Relaxed structures: InScAl4N6

One point defect at a time was put into InScAl4N6: N vacancy (site 5 of 6); Al vacancy (site 2 of 4); Sc-on-Al antisite (site 3 of 4). The perfect cell has 36 atoms. Its lattice was held, and the atoms relaxed.

A neutral N vacancy (site 5 of 6) in InScAl4N6 (P3m1), 36-atom cell, spin-polarized, relaxed in PBEsol (VASP):
{"group": "P31m", "cell": {"a": 5.607, "c": 15.693}, "sites": [["Al", "1a", 0, 0, 0.1655], ["Al", "1a", 0, 0, 0.8341], ["Al", "2b", "1/3", "2/3", 0.1685], ["Al", "2b", "1/3", "2/3", 0.8333], ["Al", "3c", 0, 0.6666, 0.6766], ["Al", "3c", 0, 0.6675, 0.3236], ["In", "1a", 0, 0, 0.5016], ["In", "2b", "1/3", "2/3", 0.5009], ["N", "1a", 0, 0, 0.2878], ["N", "1a", 0, 0, 0.6426], ["N", "2b", "1/3", "2/3", 0.2895], ["N", "2b", "1/3", "2/3", 0.6423], ["N", "2b", "1/3", "2/3", 0.9542], ["N", "3c", 0, 0.6622, 0.1323], ["N", "3c", 0, 0.6653, 0.7985], ["N", "3c", 0, 0.6674, 0.4442], ["Sc", "3c", 0, 0.6807, 0.9982]]}

A neutral Sc-on-Al antisite (site 3 of 4) in InScAl4N6 (P3m1), 36-atom cell, relaxed in PBEsol (VASP):
{"group": "P31m", "cell": {"a": 5.607, "c": 15.693}, "sites": [["Al", "1a", 0, 0, 0.3261], ["Al", "2b", "1/3", "2/3", 0.3233], ["Al", "2b", "1/3", "2/3", 0.6758], ["Al", "3c", 0, 0.3316, 0.17], ["Al", "3c", 0, 0.3363, 0.8332], ["In", "3c", 0, 0.3387, 0.5], ["N", "1a", 0, 0, 0.1327], ["N", "1a", 0, 0, 0.447], ["N", "1a", 0, 0, 0.8024], ["N", "2b", "1/3", "2/3", 0.1355], ["N", "2b", "1/3", "2/3", 0.4425], ["N", "2b", "1/3", "2/3", 0.7974], ["N", "3c", 0, 0.3314, 0.2904], ["N", "3c", 0, 0.3366, 0.9524], ["N", "3c", 0, 0.361, 0.6388], ["Sc", "1a", 0, 0, 0.6709], ["Sc", "1a", 0, 0, 0.9968], ["Sc", "2b", "1/3", "2/3", 0.0005]]}
